Relaxed structures: La2Rh5B4

In La2Rh5B4, a fraction x of the La atoms was replaced by Lu. Every composition used one cell of 11 atoms with 2 of these sites, and the atoms and the lattice relaxed.

La2Rh5B4 (Fmmm), relaxed in r2SCAN:
{"group": "Fmmm", "cell": {"a": 5.519, "b": 10.056, "c": 11.304}, "sites": [["B", "16m", 0, 0.1625, 0.1293], ["La", "8i", 0, 0, 0.3571], ["Rh", "4a", 0, 0, 0], ["Rh", "8e", 0.25, 0.25, 0], ["Rh", "8f", 0.25, 0.25, 0.25]]}

La2Rh5B4 (Fmmm), relaxed in PBEsol:
{"group": "Fmmm", "cell": {"a": 5.479, "b": 9.967, "c": 11.227}, "sites": [["B", "16m", 0, 0.1612, 0.1298], ["La", "8i", 0, 0, 0.3573], ["Rh", "4a", 0, 0, 0], ["Rh", "8e", 0.25, 0.25, 0], ["Rh", "8f", 0.25, 0.25, 0.25]]}

LaLuRh5B4 (Fmm2), relaxed in PBEsol:
{"group": "Fmm2", "cell": {"a": 5.424, "b": 9.736, "c": 11.236}, "sites": [["B", "8c", 0, 0.1569, 0.1307], ["B", "8c", 0, 0.1572, 0.8664], ["La", "4a", 0, 0, 0.3601], ["Lu", "4a", 0, 0, 0.6468], ["Rh", "4a", 0, 0, 0.003], ["Rh", "8b", 0.25, 0.25, 0.0003], ["Rh", "8b", 0.25, 0.25, 0.2476]]}

Lu2Rh5B4 (Fmmm), relaxed in PBEsol:
{"group": "Fmmm", "cell": {"a": 5.358, "b": 9.494, "c": 11.213}, "sites": [["B", "16m", 0, 0.1519, 0.1348], ["Lu", "8i", 0, 0, 0.3584], ["Rh", "4a", 0, 0, 0], ["Rh", "8e", 0.25, 0.25, 0], ["Rh", "8f", 0.25, 0.25, 0.25]]}
